Relaxed structures from a DFT study of Cl on N's site in BN (P63/mmc)

They can include metastable forms and reference structures, such as a clean host or a free molecule. Learned potentials proposed many of the starting structures, and made any amorphous part.

A periodic cell (B100ClN99, charge +1, atomic moments summing to 0.5 μB), relaxed in r2SCAN+rVV10:
200
Lattice="12.5026 0 0 6.2513 10.8276 0 0 0 13.0573" pbc="T T T"
B 12.51 1.441 1.216
N 1.262 0.716 1.298
N 11.256 0.718 1.298
N 12.508 2.892 1.273
B 2.51 1.44 1.434
B 10.007 1.44 1.435
B 11.258 3.61 1.417
B 13.759 3.61 1.413
B 7.511 10.101 1.434
B 17.508 10.103 1.433
N 2.504 2.884 1.488
N 10.012 2.884 1.493
N 11.26 5.048 1.549
N 13.759 5.048 1.541
N 6.258 9.384 1.492
N 3.754 0.72 1.571
N 8.762 0.721 1.565
B 5.007 1.441 1.624
B 7.51 1.442 1.622
N 5.006 2.885 1.636
N 7.51 2.885 1.637
B 3.756 3.606 1.584
B 6.258 3.607 1.645
B 8.76 3.606 1.593
N 3.756 5.049 1.617
N 8.76 5.049 1.632
B 5.008 5.773 1.632
B 7.508 5.772 1.641
B 10.009 5.772 1.612
B 12.509 5.773 1.565
B 15.01 5.772 1.596
N 5.008 7.217 1.619
N 7.508 7.218 1.63
N 10.009 7.216 1.647
N 12.509 7.215 1.63
N 15.011 7.216 1.628
B 6.258 7.939 1.584
B 8.758 7.938 1.616
B 11.259 7.938 1.637
B 13.76 7.938 1.629
B 16.261 7.939 1.603
N 8.757 9.384 1.567
N 11.259 9.382 1.646
N 13.761 9.382 1.637
N 16.263 9.384 1.556
B 10.009 10.103 1.589
B 12.51 10.104 1.643
B 15.011 10.104 1.582
N 6.258 0.72 1.655
N 6.258 5.051 1.65
Cl 12.519 1.519 3.818
B 1.35 0.679 4.826
B 12.458 3.093 4.829
B 6.214 0.758 4.926
N 4.967 1.484 4.946
N 7.457 1.483 4.931
B 4.966 2.928 4.931
B 7.454 2.926 4.931
N 6.209 3.65 4.909
N 8.706 3.648 4.949
N 3.712 3.652 4.941
B 3.711 5.1 4.942
B 6.208 5.093 4.907
B 8.704 5.094 4.926
N 4.958 5.815 4.923
N 7.457 5.815 4.899
B 7.456 7.256 4.928
B 9.961 7.26 4.943
B 12.459 7.267 4.941
B 14.958 7.266 4.949
N 8.709 7.975 4.949
N 11.209 7.98 4.931
N 13.709 7.982 4.936
B 11.217 9.42 4.934
B 13.708 9.423 4.942
N 12.46 10.145 4.922
B 3.741 0.752 4.987
B 8.691 0.757 5.035
N 2.48 1.488 4.981
B 2.479 2.94 4.957
B 9.936 2.922 5.048
N 11.192 3.659 4.974
N 13.724 3.667 4.984
B 11.199 5.12 4.982
B 13.717 5.127 4.998
N 9.953 5.819 4.951
N 12.457 5.821 4.972
N 14.964 5.822 4.964
B 4.954 7.256 4.952
N 6.204 7.981 4.962
N 16.209 7.979 4.959
B 8.727 9.403 4.979
B 16.196 9.412 5.048
N 7.458 10.128 4.974
N 9.963 10.142 4.963
N 14.956 10.144 5.005
B 6.191 9.409 5.057
N 9.937 1.486 5.197
N 17.451 10.129 5.206
B 11.101 0.703 5.464
N 1.254 0.721 8.19
N 3.755 0.72 8.172
N 6.256 0.72 8.184
N 8.755 0.72 8.231
B 2.505 1.442 8.184
B 5.006 1.442 8.181
B 7.505 1.442 8.206
B 12.506 1.441 8.213
N 2.505 2.886 8.168
N 5.006 2.886 8.173
N 7.507 2.886 8.188
N 10.007 2.886 8.217
N 12.507 2.885 8.191
B 3.757 3.608 8.177
B 6.256 3.608 8.181
B 8.756 3.608 8.2
B 11.257 3.608 8.205
B 13.757 3.607 8.184
N 3.756 5.051 8.175
N 6.256 5.051 8.173
N 8.757 5.052 8.179
N 11.257 5.051 8.181
N 13.758 5.051 8.174
B 5.006 5.773 8.183
B 7.506 5.773 8.18
B 10.006 5.774 8.185
B 12.507 5.774 8.186
B 15.008 5.773 8.185
N 5.006 7.216 8.191
N 7.506 7.217 8.177
N 10.007 7.217 8.178
N 12.507 7.216 8.183
N 15.007 7.216 8.191
B 6.256 7.937 8.198
B 8.756 7.938 8.183
B 11.257 7.939 8.185
B 13.757 7.938 8.196
B 16.257 7.937 8.211
N 6.256 9.382 8.214
N 8.756 9.383 8.177
N 11.257 9.382 8.18
N 13.757 9.382 8.2
N 16.256 9.38 8.234
B 7.505 10.104 8.202
B 10.007 10.104 8.183
B 12.507 10.104 8.193
B 15.006 10.103 8.229
N 11.253 0.718 8.262
B 10.003 1.443 8.252
B 17.506 10.1 8.252
B 1.213 0.754 11.339
B 11.212 0.754 11.346
N 12.464 1.476 11.326
B 12.464 2.921 11.341
B 3.712 0.755 11.399
B 6.213 0.755 11.435
B 8.713 0.754 11.404
N 2.462 1.477 11.357
N 4.962 1.477 11.425
N 7.463 1.476 11.428
N 9.963 1.477 11.369
B 2.462 2.921 11.365
B 4.962 2.921 11.419
B 7.462 2.92 11.425
B 9.962 2.921 11.379
N 3.711 3.642 11.4
N 6.212 3.642 11.432
N 8.713 3.642 11.413
N 11.213 3.642 11.363
N 13.714 3.643 11.35
B 3.711 5.086 11.41
B 6.211 5.086 11.428
B 8.712 5.086 11.421
B 11.213 5.086 11.397
B 13.713 5.087 11.386
N 4.961 5.808 11.423
N 7.462 5.807 11.429
N 9.963 5.807 11.422
N 12.463 5.808 11.405
N 14.963 5.808 11.408
B 4.961 7.251 11.412
B 7.461 7.251 11.416
B 9.962 7.251 11.428
B 12.463 7.252 11.428
B 14.963 7.251 11.419
N 6.211 7.973 11.401
N 8.712 7.973 11.419
N 11.212 7.973 11.438
N 13.713 7.973 11.432
N 16.213 7.973 11.414
B 6.212 9.416 11.369
B 8.713 9.416 11.397
B 11.213 9.417 11.435
B 13.713 9.417 11.432
B 16.214 9.416 11.396
N 7.462 10.137 11.357
N 9.963 10.139 11.416
N 12.463 10.139 11.442
N 14.964 10.138 11.414
N 17.464 10.137 11.361

A periodic cell (B48ClN47, charge -1, atomic moments summing to 0.5 μB), relaxed in r2SCAN+rVV10:
96
Lattice="3.7508 -6.4965 6.5286 -7.5016 0 6.5286 -5.001 -8.662 0" pbc="T T T"
N -6.248 -7.984 1.467
B -4.995 -7.258 1.515
N -4.995 -5.811 1.469
B -3.738 -5.099 1.515
N -3.741 -3.654 1.523
B -2.489 -2.934 1.528
N -2.495 -1.489 1.508
N 0.012 -1.492 1.52
B -1.241 -0.767 1.5
B -3.74 -9.427 1.579
N -3.743 -7.984 1.551
B -2.489 -7.267 1.612
N -2.486 -5.824 1.551
B -1.234 -5.105 1.621
N -1.236 -3.66 1.558
B 0.015 -2.936 1.585
B -6.201 -7.723 4.375
B -5.166 -5.929 4.391
N -6.205 -9.279 4.478
N -7.542 -7.173 4.55
N -3.821 -5.147 4.499
B -7.466 -10.057 4.594
N -6.313 -5.045 4.578
B -3.775 -3.667 4.61
N -2.51 -2.881 4.622
N -5.014 -11.535 4.728
B -4.992 -10.069 4.666
N -8.743 -9.374 4.704
B -8.752 -7.928 4.722
B -2.53 -5.8 4.689
B -7.564 -5.743 4.667
B -1.26 -3.603 4.694
N -5.004 -2.905 4.725
B -3.768 -12.262 4.842
N -2.498 -11.57 4.848
N -1.271 -5.047 4.756
B -6.261 -3.621 4.765
B -4.982 -1.457 4.808
B -2.488 -10.132 4.867
N -3.724 -9.427 4.858
N -1.239 -9.391 4.929
B -1.223 -7.939 4.904
N -2.451 -7.218 4.877
N 0.017 -7.209 4.921
B -0.02 -5.765 4.88
N 1.235 -5.045 4.929
B -3.593 -8.035 5.202
Cl -4.855 -7.323 6.202
B -3.748 -13.757 8.029
N -3.749 -12.31 8.055
B -2.497 -11.587 8.063
B -1.242 -9.43 8.136
B 0.002 -7.265 8.091
N 0.001 -5.819 8.076
N -6.244 -12.316 8.177
B -7.493 -11.595 8.231
B -4.994 -11.586 8.165
N -9.99 -10.152 8.156
N -2.495 -10.146 8.167
B -8.741 -9.429 8.227
N -8.738 -7.986 8.241
N -1.245 -7.987 8.193
B -1.25 -5.102 8.173
N -6.239 -3.661 8.218
B -4.991 -2.934 8.216
N -7.491 -10.151 8.276
N -4.99 -10.145 8.318
N -7.488 -5.825 8.302
N -2.495 -5.826 8.326
N -3.743 -3.658 8.271
B -6.243 -9.425 8.405
B -3.734 -9.422 8.37
B -7.487 -7.271 8.389
B -2.492 -7.274 8.382
B -6.234 -5.102 8.378
B -3.746 -5.1 8.403
N -6.252 -7.994 8.596
N -3.721 -7.998 8.634
B -4.984 -7.268 8.621
N -4.992 -5.806 8.598
N -6.254 -13.714 11.41
B -6.268 -12.27 11.438
N -5.036 -11.53 11.409
B -7.496 -14.446 11.473
N -8.751 -13.725 11.497
B -8.755 -12.284 11.451
N -7.512 -11.552 11.472
B -7.5 -10.107 11.487
B -5.011 -10.095 11.482
N -6.254 -9.375 11.528
N -3.751 -9.389 11.477
B -6.243 -7.931 11.512
B -3.739 -7.946 11.509
N -4.99 -7.215 11.547
N -2.482 -7.228 11.475
B -5.011 -5.77 11.506

A periodic cell (B48ClN47, charge -1, atomic moments summing to 0.6 μB), relaxed in r2SCAN+rVV10:
96
Lattice="3.7508 -6.4965 6.5286 -7.5016 0 6.5286 -5.001 -8.662 0" pbc="T T T"
N -6.249 -7.925 1.519
N -3.74 -7.925 1.521
B -4.994 -7.201 1.533
N -4.997 -5.753 1.489
B -3.744 -5.038 1.533
B -3.744 -9.367 1.575
B -2.489 -7.206 1.59
N -2.49 -5.76 1.562
B -1.237 -5.044 1.645
N -3.749 -3.592 1.563
N -1.244 -3.598 1.605
B -2.496 -2.874 1.578
B 0.008 -2.875 1.627
N -2.499 -1.43 1.573
N 0.006 -1.432 1.566
B -1.245 -0.706 1.558
B -5.056 -5.666 4.447
B -6.027 -7.983 4.521
B -4.013 -8.026 4.539
N -6.247 -9.452 4.644
N -2.657 -7.266 4.593
N -7.403 -7.226 4.593
N -3.789 -5.021 4.634
B -5.036 -10.208 4.716
N -3.804 -9.485 4.669
B -7.494 -5.788 4.71
B -2.59 -5.826 4.68
N -6.294 -4.991 4.69
N -5.042 -11.64 4.849
B -2.557 -10.16 4.801
B -7.501 -10.117 4.768
N -8.746 -9.38 4.818
N -1.313 -9.421 4.838
B -1.384 -7.972 4.784
B -8.676 -7.934 4.762
N -1.323 -5.114 4.833
B -1.302 -3.67 4.838
B -3.783 -3.595 4.791
N -2.524 -2.904 4.816
B -3.789 -12.336 4.91
N -2.538 -11.608 4.889
N -0.097 -7.263 4.922
B -0.069 -5.824 4.92
B -6.285 -3.574 4.873
N -5.027 -2.863 4.875
B -5.006 -1.424 4.908
N 1.201 -5.112 4.979
Cl -5.029 -7.369 6.231
B -3.746 -13.698 8.098
N -3.75 -12.251 8.113
B -2.497 -11.53 8.104
N 0 -5.759 8.141
N -6.246 -12.256 8.214
B -7.495 -11.534 8.25
B -4.995 -11.526 8.215
N -9.994 -10.093 8.153
N -2.499 -10.087 8.211
B -8.744 -9.37 8.221
B -1.248 -9.367 8.181
N -8.74 -7.927 8.225
N -1.249 -7.924 8.246
B 0.001 -7.203 8.156
B -1.251 -5.041 8.222
N -6.244 -3.597 8.244
B -4.993 -2.873 8.226
N -7.493 -10.091 8.288
N -7.491 -5.766 8.321
N -3.744 -3.598 8.278
N -4.994 -10.086 8.363
B -6.249 -9.365 8.439
B -3.738 -9.364 8.41
B -7.493 -7.213 8.403
B -2.497 -7.212 8.419
N -2.498 -5.765 8.352
B -6.241 -5.039 8.387
B -3.75 -5.04 8.407
N -6.264 -7.935 8.645
N -3.727 -7.936 8.637
B -4.996 -7.206 8.607
N -4.997 -5.747 8.581
N -6.222 -13.729 11.397
B -6.259 -12.288 11.418
N -7.527 -11.577 11.45
N -5.009 -11.568 11.397
B -7.554 -10.13 11.447
B -7.492 -14.443 11.484
N -8.768 -13.746 11.514
B -8.779 -12.306 11.465
B -5.033 -10.124 11.483
N -6.298 -9.412 11.509
N -3.793 -9.377 11.521
B -6.324 -7.968 11.513
B -3.786 -7.94 11.543
N -2.52 -7.22 11.515
B -5.034 -5.806 11.536
N -5.056 -7.243 11.565

A periodic cell (B48ClN47, charge +1, atomic moments summing to 0.6 μB), relaxed in r2SCAN+rVV10:
96
Lattice="3.7508 -6.4965 6.5286 -7.5016 0 6.5286 -5.001 -8.662 0" pbc="T T T"
N -6.257 -7.942 1.495
B -5.002 -7.219 1.54
N -2.504 -1.446 1.536
N 0.001 -1.446 1.549
B -1.252 -0.726 1.512
B -3.749 -9.384 1.57
N -3.75 -7.94 1.564
B -2.498 -7.219 1.606
N -5.002 -5.774 1.557
N -2.499 -5.776 1.602
B -3.75 -5.054 1.575
B -1.247 -5.055 1.638
N -3.752 -3.61 1.587
N -1.248 -3.612 1.594
B -2.5 -2.89 1.566
B 0.002 -2.889 1.602
B -6.367 -7.984 4.295
N -6.259 -9.391 4.547
N -7.531 -7.21 4.578
B -7.514 -10.105 4.703
B -5.016 -10.11 4.711
B -7.526 -5.776 4.744
N -5.003 -11.541 4.811
B -2.479 -10.127 4.82
N -8.756 -9.382 4.774
N -3.747 -9.396 4.808
B -8.774 -7.941 4.758
B -1.209 -7.95 4.838
N -2.469 -7.214 4.822
B -2.482 -5.762 4.826
N -6.268 -5.042 4.803
N -3.738 -5.037 4.765
B -6.263 -3.582 4.837
B -3.748 -3.577 4.764
B -1.248 -3.604 4.804
N -5.004 -2.882 4.826
N -2.497 -2.881 4.769
B -3.752 -12.269 4.88
N -2.498 -11.554 4.861
N -1.242 -9.388 4.854
N 0.013 -7.214 4.907
B 0.008 -5.77 4.907
B -5.003 -5.62 4.922
N -1.248 -5.049 4.852
N 1.25 -5.046 4.941
B -5.005 -1.435 4.861
B -3.598 -8.022 4.977
Cl -4.953 -7.192 5.953
B -3.757 -13.714 8.049
N -3.754 -12.269 8.091
B -2.502 -11.548 8.115
N -10.001 -10.107 8.147
B -0.003 -7.219 8.105
N -0.007 -5.775 8.086
N -6.253 -12.271 8.156
B -7.501 -11.549 8.194
B -5.002 -11.547 8.159
N -7.5 -10.104 8.216
N -2.503 -10.105 8.198
B -8.75 -9.384 8.189
B -1.251 -9.384 8.17
N -8.748 -7.94 8.204
N -1.254 -7.94 8.193
B -1.254 -5.053 8.166
N -6.25 -3.612 8.214
N -3.751 -3.611 8.231
B -5 -2.888 8.2
N -5.001 -10.103 8.268
B -6.252 -9.385 8.329
B -3.748 -9.386 8.331
B -7.501 -7.219 8.327
B -2.498 -7.221 8.338
N -7.498 -5.776 8.275
N -2.504 -5.777 8.284
B -6.25 -5.05 8.345
B -3.751 -5.05 8.355
N -6.255 -7.943 8.469
N -3.745 -7.945 8.484
N -5.001 -5.769 8.496
B -5.001 -7.219 8.55
N -6.255 -13.713 11.415
B -8.748 -12.277 11.442
B -6.258 -12.272 11.418
N -5.004 -11.552 11.399
N -7.502 -11.55 11.44
B -7.492 -10.111 11.437
N -3.755 -9.379 11.447
B -7.503 -14.435 11.47
N -8.751 -13.715 11.486
B -5.002 -10.108 11.454
N -6.247 -9.385 11.479
B -6.241 -7.942 11.482
B -3.75 -7.934 11.486
N -4.998 -7.215 11.511
N -2.499 -7.216 11.471
B -5 -5.771 11.496

A periodic cell (B100ClN99, charge +1, atomic moments summing to 0.5 μB), relaxed in r2SCAN+rVV10:
200
Lattice="12.5026 0 0 6.2513 10.8276 0 0 0 13.0573" pbc="T T T"
N 11.248 0.72 1.525
B 9.997 1.445 1.537
N 16.251 9.383 1.55
B 17.501 10.102 1.532
N 1.249 0.722 1.597
N 3.75 0.722 1.621
N 6.25 0.722 1.609
N 8.749 0.722 1.558
B 2.499 1.444 1.607
B 5.001 1.444 1.615
B 7.499 1.444 1.588
B 12.5 1.443 1.574
N 2.5 2.888 1.622
N 5 2.888 1.624
N 7.501 2.888 1.609
N 10.001 2.888 1.575
N 12.502 2.887 1.596
B 3.751 3.61 1.616
B 6.251 3.61 1.615
B 8.75 3.61 1.595
B 11.251 3.609 1.585
B 13.752 3.609 1.604
N 3.75 5.053 1.615
N 6.251 5.053 1.62
N 8.751 5.053 1.614
N 11.252 5.053 1.609
N 13.752 5.053 1.613
B 5.001 5.775 1.606
B 7.501 5.775 1.611
B 10.001 5.775 1.606
B 12.502 5.775 1.603
B 15.003 5.775 1.603
N 5 7.218 1.593
N 7.501 7.218 1.608
N 10.002 7.218 1.612
N 12.502 7.218 1.606
N 15.002 7.218 1.595
B 6.251 7.939 1.584
B 8.751 7.94 1.604
B 11.252 7.94 1.605
B 13.752 7.94 1.591
B 16.252 7.939 1.573
N 6.251 9.384 1.567
N 8.751 9.384 1.61
N 11.251 9.384 1.611
N 13.751 9.383 1.587
B 7.501 10.106 1.582
B 10.002 10.105 1.608
B 12.502 10.106 1.598
B 15 10.105 1.557
B 11.143 0.67 4.311
N 9.979 1.452 4.582
N 17.494 10.096 4.568
B 8.734 0.723 4.748
B 9.979 2.888 4.737
B 6.234 9.376 4.722
B 16.24 9.378 4.726
B 3.786 0.718 4.816
N 2.525 1.453 4.82
B 2.522 2.905 4.839
N 8.749 3.614 4.844
N 11.236 3.624 4.809
N 13.767 3.631 4.801
B 3.755 5.065 4.848
B 11.242 5.085 4.809
B 13.761 5.091 4.787
N 9.997 5.784 4.845
N 12.501 5.785 4.816
N 15.008 5.787 4.819
B 4.997 7.222 4.828
B 12.503 7.232 4.849
B 15.002 7.231 4.832
N 6.248 7.947 4.816
N 8.752 7.941 4.841
N 16.252 7.945 4.816
B 8.771 9.369 4.812
B 13.751 9.389 4.845
N 7.501 10.095 4.811
N 10.007 10.107 4.836
N 14.999 10.11 4.773
B 6.258 0.723 4.876
N 5.011 1.45 4.861
N 7.501 1.449 4.863
B 5.009 2.893 4.872
B 7.497 2.892 4.866
N 3.755 3.617 4.857
N 6.252 3.615 4.893
B 6.251 5.059 4.888
B 8.747 5.06 4.872
N 5.001 5.781 4.865
N 7.499 5.782 4.896
B 7.499 7.222 4.859
B 10.004 7.226 4.852
N 11.252 7.945 4.865
N 13.752 7.947 4.85
B 11.26 9.385 4.864
N 12.504 10.11 4.876
B 1.394 0.644 4.968
B 12.501 3.057 4.954
Cl 12.558 1.484 5.966
N 6.251 0.723 8.142
B 6.251 3.609 8.149
N 6.251 5.053 8.138
B 7.501 5.774 8.147
N 10.002 7.218 8.143
N 11.252 9.384 8.15
N 13.754 9.385 8.148
N 3.748 0.722 8.233
N 8.755 0.723 8.222
B 5 1.444 8.177
B 7.503 1.444 8.171
N 4.999 2.887 8.162
N 7.503 2.887 8.156
B 3.749 3.608 8.211
B 8.753 3.608 8.198
N 3.749 5.052 8.17
N 8.753 5.052 8.156
N 11.253 5.051 8.238
N 13.752 5.05 8.246
B 5.001 5.775 8.153
B 10.002 5.774 8.177
B 12.502 5.775 8.221
B 15.003 5.774 8.19
N 5.001 7.22 8.161
N 7.501 7.22 8.155
N 12.503 7.217 8.156
N 15.004 7.218 8.154
B 6.251 7.942 8.198
B 8.751 7.94 8.173
B 11.252 7.94 8.153
B 13.753 7.94 8.156
B 16.254 7.941 8.178
N 8.75 9.385 8.231
N 16.256 9.386 8.225
B 10.002 10.105 8.212
B 12.503 10.106 8.15
B 15.004 10.106 8.203
B 10 1.442 8.349
N 2.497 2.885 8.308
N 10.005 2.886 8.295
N 6.252 9.387 8.292
B 17.501 10.105 8.349
B 2.503 1.442 8.368
B 11.251 3.612 8.367
B 13.752 3.612 8.375
B 7.504 10.103 8.361
N 1.255 0.717 8.501
N 11.249 0.72 8.484
N 12.501 2.893 8.507
B 12.502 1.443 8.571
B 6.255 0.723 11.421
B 8.755 0.723 11.44
N 5.005 1.445 11.434
N 7.505 1.445 11.423
B 5.005 2.889 11.438
B 7.505 2.889 11.429
N 6.255 3.611 11.425
N 8.756 3.61 11.441
B 3.755 5.054 11.443
B 6.256 5.054 11.426
B 8.756 5.054 11.433
N 5.005 5.776 11.429
N 7.506 5.776 11.425
N 10.007 5.775 11.435
N 12.507 5.776 11.449
N 15.007 5.776 11.443
B 5.005 7.219 11.434
B 7.506 7.219 11.433
B 10.007 7.219 11.426
B 12.508 7.219 11.425
B 15.008 7.22 11.429
N 6.256 7.941 11.443
N 8.757 7.941 11.431
N 11.257 7.941 11.417
N 13.758 7.942 11.418
N 16.258 7.941 11.431
B 8.757 9.384 11.449
B 11.257 9.384 11.419
B 13.757 9.385 11.417
B 16.257 9.385 11.445
N 10.007 10.106 11.438
N 12.507 10.107 11.412
N 15.007 10.107 11.429
B 1.256 0.722 11.502
B 3.756 0.722 11.454
B 11.256 0.722 11.493
N 2.506 1.444 11.491
N 10.006 1.445 11.474
N 12.507 1.444 11.514
B 2.506 2.889 11.486
B 10.006 2.889 11.471
B 12.507 2.889 11.505
N 3.755 3.611 11.456
N 11.256 3.61 11.488
N 13.758 3.611 11.496
B 11.257 5.054 11.458
B 13.758 5.054 11.464
B 6.256 9.384 11.47
N 7.506 10.105 11.482
N 17.508 10.106 11.476

A periodic cell (B48ClN47), relaxed in r2SCAN+rVV10:
96
Lattice="3.7508 -6.4965 6.5286 -7.5016 0 6.5286 -5.001 -8.662 0" pbc="T T T"
B -5 -7.213 1.115
N -3.742 -7.948 1.2
B -3.755 -5.049 1.342
B -1.251 -0.718 1.399
N -2.508 -5.777 1.453
N -3.751 -3.612 1.525
N 0 -1.441 1.468
B -1.259 -5.057 1.601
N -1.252 -3.611 1.607
B -2.5 -2.887 1.573
B -0.002 -2.885 1.593
N -2.496 -1.441 1.552
Cl -4.966 -7.02 3.557
B -4.988 -5.637 4.74
N -2.5 -11.562 4.827
N 1.25 -5.08 4.827
B -3.744 -12.301 4.854
N -4.999 -11.598 4.942
B -0.009 -5.801 4.931
B -4.971 -1.421 4.937
B -2.513 -10.122 4.983
N -8.71 -9.371 5.028
N -1.267 -9.396 4.985
N -0.039 -7.241 4.964
N -1.266 -5.09 4.997
N -6.235 -5.019 4.981
N -3.743 -5.035 5.022
B -6.239 -3.572 4.974
B -3.733 -3.586 5.026
B -1.253 -3.644 4.984
N -4.98 -2.865 4.964
N -2.481 -2.887 5.032
B -4.993 -10.174 5.116
B -7.47 -10.102 5.086
B -1.317 -7.954 5.084
B -8.657 -7.928 5.063
B -7.458 -5.786 5.065
B -2.521 -5.807 5.106
N -6.21 -9.416 5.219
N -3.769 -9.427 5.17
N -7.371 -7.222 5.256
N -2.601 -7.244 5.277
B -6.065 -7.989 5.427
B -3.909 -8.003 5.413
N -1.251 -12.246 7.635
N -2.507 -14.442 7.727
B -3.747 -13.719 7.927
B -2.494 -11.546 7.894
B -11.251 -9.381 7.936
B -10.006 -7.224 7.941
N -3.743 -12.273 7.991
N -10.008 -10.105 8.108
N -2.495 -10.114 8.113
B -1.247 -9.386 8.126
B 0.005 -7.219 8.134
N 0.009 -5.775 8.107
N -6.246 -12.274 8.21
B -7.5 -11.553 8.238
B -4.992 -11.556 8.164
B -8.757 -9.385 8.174
B -3.744 -9.393 8.239
N -8.765 -7.941 8.15
N -1.244 -7.944 8.216
B -7.512 -7.222 8.241
N -7.511 -5.777 8.227
B -6.255 -5.057 8.235
B -1.243 -5.056 8.196
N -6.255 -3.61 8.183
N -3.753 -3.612 8.225
B -5.004 -2.887 8.181
N -7.506 -10.109 8.257
N -4.997 -10.114 8.258
B -6.252 -9.391 8.29
N -6.259 -7.946 8.315
N -3.746 -7.949 8.311
B -5.002 -7.225 8.292
B -2.496 -7.222 8.263
N -5.004 -5.78 8.268
N -2.496 -5.777 8.256
B -3.752 -5.058 8.253
N -8.725 -13.722 11.304
B -8.739 -12.276 11.329
B -4.989 -5.785 11.332
B -7.455 -14.43 11.36
N -6.181 -13.714 11.426
B -6.22 -12.272 11.419
N -7.483 -11.555 11.353
B -7.504 -10.111 11.421
B -4.986 -10.111 11.443
N -6.247 -9.394 11.423
B -6.268 -7.95 11.421
B -3.742 -7.928 11.391
N -5.005 -7.225 11.361
N -2.477 -7.211 11.381
N -4.963 -11.559 11.483
N -3.742 -9.37 11.457

A periodic cell (B48ClN47, charge +2), relaxed in HSE06:
96
Lattice="3.7508 -6.4965 6.5286 -7.5016 0 6.5286 -5.001 -8.662 0" pbc="T T T"
B -3.749 -9.386 1.621
N -6.251 -7.941 1.623
N -3.751 -7.94 1.638
B -5.001 -7.219 1.613
B -2.5 -7.218 1.635
N -5.002 -5.775 1.629
N -2.501 -5.775 1.626
B -3.75 -5.052 1.611
B -1.251 -5.051 1.633
N -3.752 -3.609 1.604
N -1.249 -3.609 1.608
B -2.5 -2.888 1.595
B 0.001 -2.888 1.62
N -2.5 -1.444 1.596
N 0.002 -1.444 1.615
B -1.249 -0.724 1.601
N -5 -11.555 4.844
B -2.45 -10.153 4.832
B -7.539 -10.125 4.751
B -4.995 -10.139 4.832
N -8.765 -9.382 4.777
N -6.263 -9.418 4.796
N -3.724 -9.428 4.842
B -1.182 -7.959 4.843
B -8.813 -7.946 4.788
N -7.549 -7.208 4.806
N -2.445 -7.216 4.848
B -7.535 -5.751 4.836
B -2.467 -5.761 4.841
N -6.279 -5.01 4.816
N -3.723 -5.019 4.805
B -3.749 -3.562 4.758
B -1.251 -3.607 4.816
B -6.274 -3.548 4.802
N -5.006 -2.871 4.786
N -2.501 -2.883 4.762
B -5.02 -1.428 4.811
B -3.74 -12.279 4.875
N -2.486 -11.569 4.866
N -1.23 -9.395 4.851
B -6.482 -8.066 4.899
B -3.514 -8.075 4.937
N 0.026 -7.217 4.884
B 0.014 -5.777 4.886
B -5.003 -5.507 4.908
N -1.243 -5.048 4.852
N 1.248 -5.049 4.909
Cl -5.014 -7.209 5.658
B -3.751 -13.716 8.135
N -6.251 -12.272 8.146
N -3.751 -12.272 8.149
B 0.001 -7.219 8.134
N 0 -5.775 8.134
B -7.5 -11.55 8.167
B -5.002 -11.551 8.161
B -2.502 -11.55 8.153
N -10.001 -10.106 8.159
N -7.501 -10.106 8.18
N -5.002 -10.105 8.207
N -2.502 -10.106 8.176
B -8.751 -9.385 8.181
B -3.75 -9.387 8.245
B -1.25 -9.384 8.158
N -8.751 -7.94 8.191
N -1.251 -7.94 8.161
B -2.496 -7.218 8.239
N -7.501 -5.775 8.215
N -2.501 -5.776 8.201
B -3.747 -5.05 8.25
B -1.249 -5.052 8.155
N -6.25 -3.61 8.182
N -3.75 -3.611 8.18
B -4.999 -2.888 8.178
B -6.253 -9.388 8.251
N -6.253 -7.941 8.32
N -3.75 -7.941 8.309
B -7.505 -7.217 8.257
N -5.001 -5.773 8.32
B -6.254 -5.049 8.255
B -5.001 -7.218 8.377
B -7.519 -14.435 11.412
N -8.757 -13.718 11.447
N -6.272 -13.712 11.375
B -8.738 -12.285 11.421
B -6.26 -12.271 11.399
N -7.496 -11.552 11.419
N -5.005 -11.544 11.394
B -7.48 -10.115 11.413
B -5.001 -10.095 11.411
N -6.242 -9.384 11.433
N -3.76 -9.361 11.392
B -6.231 -7.942 11.438
B -3.757 -7.92 11.422
N -2.506 -7.21 11.404
N -4.999 -7.208 11.455
B -5.004 -5.77 11.451
